Monoclinic ScGaGeTe from first principles

This crystal was modelled from Sc2GeTe (R-3m) by making a 1 + 1 superlattice of Sc and Ga (10-10) planes (on the ordered crystal's own axes).

Method
VASP relaxed the cell in r2SCAN, with PBE PAW potentials (Sc_sv, Ga_d, Ge_d, Te), a 500 eV cutoff, Gaussian smearing of 0.1 eV. That geometry also served for GAM (VASP). A copy was also relaxed with PBEsol (VASP) and the machine-learned potential PET-OMat-S.

Computing times, on virtual CPUs of a shared Intel Xeon server
Method | k-points | One run
r2SCAN (VASP) | 10×6×6 | not given
r2SCAN (GPAW) | 10×6×6 | 11 min on 8 CPUs
PBEsol (VASP) | 10×6×6 | not given
GAM (VASP) | 10×6×6 | not given
SCAN (GPAW) | 10×6×6 | 13 min on 8 CPUs
PET-OMat-S | n/a | under 1 s on 1 CPU
One run is the wall time to compute the 8-atom cell from scratch, at fixed geometry with those k-points, plus any analysis of its bands, orbitals and charges, which differs between methods.

A machine-learned potential finds that this structure, once disturbed, distorts and gains at least 9 meV per atom. GAM is a nonseparable gradient functional of the Minnesota family, made for molecules, including those with transition metals. The density of states is a broadened average over interpolated bands, and can be 20% or more from the value at the Fermi level itself.

Structure
The crystal is monoclinic (P2/m). Its primitive cell in extended XYZ format, in Å:
8
Lattice="-3.9397 0 0 0 0.2734 -7.1982 0 -6.7054 2.6576" pbc="T T T"
Ga 0 -5.453 0.447
Ga 0 -0.979 -4.988
Sc -1.97 -4.943 -3.387
Sc -1.97 -1.489 -1.154
Ge 0 0 0
Ge -1.97 0.137 -3.599
Te 0 -3.216 -2.27
Te -1.97 -3.353 1.329

Stability
At 0 K, PET-OMat-S finds it unstable, with imaginary vibration at the zone centre (down to 41i cm⁻¹).

Properties
Method | Formation energy (eV/atom) | Volume per atom (Å³) | Bulk modulus (GPa) | Density of states within 0.4 eV of E_F (states/eV per atom)
r2SCAN | −0.506 | 23.41 | n/a | 0.38
PBEsol | −0.458 | 22.58 | n/a | 0.45
PET-OMat-S | −0.439 | 23.69 | 53 | n/a
GAM | n/a | n/a | n/a | 0.46

It has no band gap in r2SCAN.